Relaxed structures: Al7As5Sb2

In Al7As5Sb2, one Al atom in 21 (site 7 of 7) was replaced by Ge, In or Sn. All runs used one cell of 42 atoms, in which the atoms and the lattice relaxed.

Ge substituting for Al (site 7 of 7) in Al7As5Sb2 (R3m), 1 in 21, spin-polarized, relaxed in r2SCAN (VASP):
42
Lattice="0.0008 7.1448 0.0002 6.188 -3.5717 0.0002 -2.0638 -1.1916 -23.5758" pbc="T T T"
As 1.981 -1.238 -21.315
As 0.078 2.336 -21.317
As 4.125 2.472 -21.316
Ge 4.123 -0.001 -20.555
Al -0.003 0 -20.513
Al 2.062 3.57 -20.513
Sb 0 0 -17.856
Sb 2.064 3.573 -17.856
Sb 4.126 0.001 -17.834
Al 4.125 -2.391 -16.824
Al 2.054 1.196 -16.824
Al 0.01 4.768 -16.824
Sb 4.126 -2.38 -14.167
Sb 2.064 1.191 -14.167
Sb 0.001 4.763 -14.167
Al 2.063 -1.19 -13.137
Al 0.001 2.382 -13.137
Al 4.127 2.382 -13.137
As 2.063 -1.19 -10.679
As 0.001 2.382 -10.679
As 4.127 2.382 -10.679
Al 0 0.001 -9.909
Al 4.125 0 -9.908
Al 2.064 3.573 -9.909
As 0 0.001 -7.447
As 4.124 -0.001 -7.446
As 2.064 3.572 -7.447
Al 4.125 -2.382 -6.67
Al 2.062 1.191 -6.67
Al 0 4.763 -6.677
As 4.125 -2.382 -4.207
As 2.062 1.191 -4.207
As 0 4.763 -4.217
Al 2.059 -1.193 -3.438
Al -0.001 2.385 -3.437
Al 4.128 2.38 -3.437
As 2.055 -1.195 -0.973
As 0 2.39 -0.972
As 4.132 2.377 -0.972
Al 0 0.01 -0.201
Al 4.115 -0.005 -0.2
Al 2.071 3.567 -0.201

Ge substituting for Al (site 7 of 7) in Al7As5Sb2 (R3m), 1 in 21, spin-polarized, relaxed in PBEsol (VASP):
42
Lattice="0.0026 7.1413 0.0004 6.1859 -3.5684 0.0004 -2.0652 -1.1924 -23.5638" pbc="T T T"
As 1.984 -1.234 -21.296
As 0.066 2.341 -21.298
As 4.124 2.458 -21.298
Al -0.008 -0.001 -20.499
Ge 4.116 -0.003 -20.549
Al 2.059 3.565 -20.498
Sb 0 0 -17.848
Sb 4.125 0.002 -17.844
Sb 2.064 3.571 -17.848
Al 4.123 -2.386 -16.818
Al 2.056 1.194 -16.818
Al 0.007 4.764 -16.818
Sb 4.126 -2.376 -14.166
Sb 2.066 1.191 -14.166
Sb 0.001 4.761 -14.167
Al 2.062 -1.19 -13.135
Al 0.003 2.381 -13.134
Al 4.127 2.384 -13.134
As 2.063 -1.189 -10.675
As 0.003 2.382 -10.674
As 4.128 2.383 -10.673
Al 0.001 0.001 -9.906
Al 4.125 0.002 -9.905
Al 2.065 3.572 -9.905
As 0 0.001 -7.441
As 4.123 0 -7.44
As 2.064 3.571 -7.441
Al 4.123 -2.38 -6.666
Al 2.062 1.191 -6.666
Al 0.001 4.76 -6.674
As 4.123 -2.38 -4.201
As 2.061 1.191 -4.201
As 0.001 4.76 -4.211
Al 2.057 -1.192 -3.435
Al -0.001 2.383 -3.433
Al 4.127 2.379 -3.433
As 2.054 -1.194 -0.968
As -0.001 2.388 -0.965
As 4.131 2.377 -0.965
Al -0.001 0.008 -0.199
Al 4.113 -0.005 -0.197
Al 2.07 3.566 -0.198

In substituting for Al (site 7 of 7) in Al7As5Sb2 (R3m), 1 in 21, relaxed in r2SCAN (VASP):
42
Lattice="0 7.1505 0.0001 6.1925 -3.5752 0.0001 -2.0645 -1.1919 -23.6431" pbc="T T T"
As 1.965 -1.249 -21.415
As 0.098 2.326 -21.415
As 4.128 2.497 -21.415
Al 0 0 -20.601
Al 2.064 3.575 -20.601
In 4.128 0 -20.534
Sb 0 0 -17.924
Sb 2.064 3.575 -17.924
Sb 4.128 0 -17.743
Al 4.128 -2.424 -16.844
Al 2.029 1.212 -16.844
Al 0.035 4.787 -16.844
Sb 4.128 -2.394 -14.188
Sb 2.055 1.197 -14.188
Sb 0.009 4.772 -14.189
Al 2.069 -1.189 -13.16
Al -0.006 2.387 -13.16
Al 4.128 2.377 -13.16
As 2.066 -1.191 -10.701
As -0.003 2.386 -10.701
As 4.128 2.38 -10.701
Al 0 0.001 -9.935
Al 4.127 -0.001 -9.926
Al 2.065 3.575 -9.934
As 0 0.001 -7.471
As 4.127 -0.001 -7.465
As 2.065 3.575 -7.471
Al 4.128 -2.384 -6.694
Al 2.063 1.192 -6.694
Al 0.001 4.767 -6.701
As 4.128 -2.384 -4.23
As 2.064 1.192 -4.23
As 0 4.767 -4.241
Al 2.06 -1.194 -3.461
Al 0 2.388 -3.461
Al 4.132 2.381 -3.46
As 2.054 -1.197 -0.998
As 0 2.395 -0.998
As 4.138 2.378 -0.998
Al 0 0.015 -0.227
Al 4.115 -0.008 -0.227
Al 2.077 3.567 -0.227

In substituting for Al (site 7 of 7) in Al7As5Sb2 (R3m), 1 in 21, relaxed in PBEsol (VASP):
42
Lattice="0 7.1475 0.0001 6.1899 -3.5737 0.0001 -2.0639 -1.1916 -23.6321" pbc="T T T"
As 1.97 -1.245 -21.401
As 0.092 2.329 -21.401
As 4.126 2.489 -21.401
Al -0.001 0 -20.59
Al 2.063 3.573 -20.59
In 4.126 0 -20.519
Sb 0 0 -17.92
Sb 2.063 3.574 -17.92
Sb 4.126 0 -17.738
Al 4.127 -2.425 -16.837
Al 2.026 1.212 -16.837
Al 0.037 4.786 -16.837
Sb 4.127 -2.394 -14.186
Sb 2.054 1.197 -14.186
Sb 0.01 4.771 -14.186
Al 2.069 -1.188 -13.157
Al -0.006 2.386 -13.157
Al 4.127 2.375 -13.156
As 2.065 -1.19 -10.696
As -0.004 2.385 -10.696
As 4.127 2.378 -10.696
Al 0 0.001 -9.932
Al 4.125 -0.001 -9.923
Al 2.064 3.573 -9.932
As 0 0.001 -7.466
As 4.125 -0.001 -7.46
As 2.064 3.573 -7.466
Al 4.126 -2.384 -6.691
Al 2.062 1.192 -6.691
Al 0.001 4.765 -6.699
As 4.126 -2.383 -4.225
As 2.062 1.191 -4.225
As 0 4.765 -4.238
Al 2.059 -1.194 -3.46
Al -0.001 2.387 -3.46
Al 4.131 2.38 -3.459
As 2.054 -1.197 -0.995
As 0 2.393 -0.995
As 4.136 2.377 -0.995
Al 0 0.014 -0.227
Al 4.114 -0.007 -0.227
Al 2.075 3.567 -0.227

Sn substituting for Al (site 7 of 7) in Al7As5Sb2 (R3m), 1 in 21, spin-polarized, relaxed in r2SCAN (VASP):
42
Lattice="-0.0002 7.173 0.0001 6.2119 -3.5867 0.0001 -2.0709 -1.1957 -23.6116" pbc="T T T"
As 4.14 -4.558 -21.391
As 1.876 -1.308 -21.389
As 0.194 2.278 -21.391
Sn 4.141 0 -20.625
Al -0.001 0 -20.542
Al 2.07 3.586 -20.542
Sb -0.001 0 -17.876
Sb 2.07 3.586 -17.876
Sb 4.14 -0.001 -17.755
Al 4.14 -2.423 -16.821
Al 2.043 1.21 -16.821
Al 0.026 4.797 -16.822
Sb 4.142 -2.397 -14.163
Sb 2.066 1.199 -14.163
Sb 0.005 4.785 -14.164
Al 2.074 -1.194 -13.142
Al -0.003 2.393 -13.142
Al 4.142 2.387 -13.142
As 2.071 -1.195 -10.684
As -0.002 2.393 -10.683
As 4.142 2.388 -10.683
Al 0 0.002 -9.92
Al 4.14 -0.001 -9.914
Al 2.072 3.586 -9.92
As 0 0.002 -7.456
As 4.139 -0.001 -7.453
As 2.073 3.585 -7.456
Al 4.141 -2.392 -6.682
Al 2.07 1.196 -6.682
Al 0 4.782 -6.697
As 4.141 -2.392 -4.216
As 2.07 1.195 -4.216
As 0 4.782 -4.239
Al 2.062 -1.2 -3.458
Al 0 2.401 -3.458
Al 4.149 2.386 -3.458
As 2.051 -1.207 -0.992
As 0 2.414 -0.993
As 4.162 2.38 -0.993
Al 0 0.033 -0.233
Al 4.113 -0.016 -0.231
Al 2.099 3.57 -0.233

Sn substituting for Al (site 7 of 7) in Al7As5Sb2 (R3m), 1 in 21, spin-polarized, relaxed in PBEsol (VASP):
42
Lattice="-0.0017 7.1685 0.0018 6.2072 -3.5857 0.0018 -2.0785 -1.2 -23.5998" pbc="T T T"
As 1.881 -1.304 -21.378
As 0.164 2.282 -21.379
As 4.126 2.585 -21.377
Sn 4.126 -0.008 -20.602
Al -0.012 -0.006 -20.526
Al 2.057 3.577 -20.524
Sb -0.006 -0.003 -17.869
Sb 2.063 3.58 -17.867
Sb 4.133 -0.004 -17.748
Al 4.133 -2.426 -16.809
Al 2.035 1.207 -16.809
Al 0.022 4.792 -16.809
Sb 4.135 -2.397 -14.158
Sb 2.061 1.195 -14.158
Sb 0 4.78 -14.158
Al 2.069 -1.196 -13.133
Al -0.006 2.39 -13.133
Al 4.134 2.383 -13.132
As 2.067 -1.197 -10.674
As -0.005 2.39 -10.674
As 4.135 2.385 -10.672
Al -0.003 0 -9.914
Al 4.133 -0.003 -9.907
Al 2.067 3.581 -9.912
As -0.003 0.001 -7.449
As 4.132 -0.004 -7.443
As 2.067 3.581 -7.448
Al 4.135 -2.393 -6.677
Al 2.065 1.193 -6.677
Al -0.004 4.777 -6.693
As 4.135 -2.393 -4.21
As 2.065 1.192 -4.21
As -0.004 4.777 -4.233
Al 2.058 -1.201 -3.46
Al -0.004 2.397 -3.46
Al 4.142 2.382 -3.458
As 2.049 -1.207 -0.991
As -0.003 2.409 -0.99
As 4.153 2.377 -0.989
Al -0.002 0.027 -0.241
Al 4.112 -0.016 -0.238
Al 2.09 3.569 -0.239
